Au2ZnSnSe4 (Aem2)

Au2ZnSnSe4 was derived from Au2ZnSnSe4 (I-4; itself made from Cu2ZnSnSe4 by substitution) by rearranging the Sn and Au atoms into a pattern of space group Aem2.

How was it computed?
We optimised the atoms and lattice with plane-wave PBEsol, keeping the symmetry. For comparison we relaxed it with the machine-learned potential PET-OMAD-S.

Computing times, on virtual CPUs of a shared Intel Xeon (Granite Rapids) server
Method | k-points | One run
PBEsol | 5×5×4 | 4.9 min on 2 CPUs
r2SCAN | 5×5×4 | 8.6 min on 4 CPUs
HSE06 | 3×3×2 | 7.8 min on 8 CPUs
PET-OMAD-S | n/a | under 1 s on 1 CPU
One run is the wall time to compute the 16-atom cell from scratch, at fixed geometry with those k-points, plus any analysis of its bands, orbitals and charges, which differs between methods.

A machine-learned potential finds that this structure, once disturbed, distorts and gains at least 24 meV per atom. The density of states is a broadened average over interpolated bands, and can be 20% or more from the value at the Fermi level itself.

Where are the atoms?
Orthorhombic, Aem2 (No. 39), with a = 8.267 Å, b = 8.473 Å, c = 11.715 Å
Zn 4c (0.257, 1/4, 0.2624)
Se 8d (0.263, 0.016, 0.1343), 4c (0.002, 1/4, 0.3741), 4c (0.503, 1/4, 0.3690)
Sn 4a (0, 0, 0.0148)
Au 4b (1/2, 0, 0.4837), 4c (0.742, 1/4, 0.2275)

What does the calculation predict?
Property | Method and value
Formation energy (eV/atom) | PBEsol gives −0.164, PET-OMAD-S gives −0.160
Volume per atom (Å³) | PBEsol gives 25.64, PET-OMAD-S gives 25.64
Density of states within 0.4 eV of E_F (states/eV per atom) | PBEsol gives 0.29

It has no band gap in PBEsol.

What is known of its stability?
At 0 K, PET-OMAD-S finds a vibration that is very soft or unstable. In PBEsol another ordering, of space group C2, lies 42 meV/atom lower.